Ti4Ru2Fe4Ir2Zn3Ga (Fmm2)

This crystal was built from Ti2RuFe2IrGa2 (P-4m2) by replacing 75% of the Ga by Zn in an ordered pattern.

VASP relaxed the cell in PBEsol, with PBE PAW potentials (Ti_sv, Fe, Zn, Ga_d, Ru_pv, Ir), a 450 eV cutoff, Gaussian smearing of 0.1 eV. A copy was also relaxed with the machine-learned potential MACE-MPA-0.

Computing times, on virtual CPUs of a shared Intel Xeon server
Method | k-points | One run
PBEsol (VASP) | 6×6×6 | not given
r2SCAN (VASP) | 6×6×6 | not given
MACE-MPA-0 | n/a | under 1 s on 1 CPU
PBEsol+DMFT (w2dynamics) | 6×6×6 | 17 min on 16 CPUs
One run is the wall time to compute the 16-atom cell from scratch, at fixed geometry with those k-points, plus any analysis of its bands, orbitals and charges, which differs between methods. DMFT's k-points and times are for primitive cells, which can have fewer atoms, and one run covers its bands and all the iterations of its loop.

The density of states is a broadened average over interpolated bands, and can be 20% or more from the value at the Fermi level itself. The spins were started parallel, and another order may lie lower.

data_Ti4Ru2Fe4Ir2Zn3Ga
_symmetry_space_group_name_H-M 'Fmm2'
_symmetry_Int_Tables_number 42
_cell_length_a 8.38
_cell_length_b 8.384
_cell_length_c 11.845
_cell_angle_alpha 90
_cell_angle_beta 90
_cell_angle_gamma 90
loop_
_atom_site_label
_atom_site_fract_x
_atom_site_fract_y
_atom_site_fract_z
Ti1 0.25 0.25 0.1276
Ti2 0 0 0.8734
Ti3 0 0 0.3711
Fe1 0.2502 0 0.25
Fe2 0 0.2502 0.0002
Zn1 0.25 0.25 0.3739
Zn2 0 0 0.1261
Ga1 0 0 0.6266
Ru1 0 0.2513 0.2493
Ir1 0.2512 0 0.0004

At 0 K, MACE-MPA-0 finds no imaginary vibration in a supercell of 64 atoms. Its PBEsol energy of mixing from Ti2RuFe2IrGa2 and Ti2RuFe2IrZn2 in the P-4m2 structure is +5 meV/atom.

Property | PBEsol | MACE-MPA-0
Formation energy (eV/atom) | −0.386 | −0.376
Spin moment per atom (μB) | 0.26 | n/a
Volume per atom (Å³) | 13.00 | 13.61
Bulk modulus (GPa) | n/a | 178
Density of states within 0.4 eV of E_F (states/eV per atom) | 0.91 | n/a

It has no band gap in PBEsol, and the states at the Fermi level are mainly Fe d. Dynamical mean-field theory (PBEsol+DMFT in w2dynamics; U = 6.6 eV and J = 0.82 eV on Fe d; U = 4.7 eV and J = 0.62 eV on Ru d; U = 3.7 eV and J = 0.57 eV on Ti d) describes the paramagnet at 600 K. Such results depend on U and J. The paramagnet is a metal whose quasiparticles are damped, so its mass enhancement is rough. It has a mass enhancement of 1.8 and unscreened d moments of up to 1.1 μB.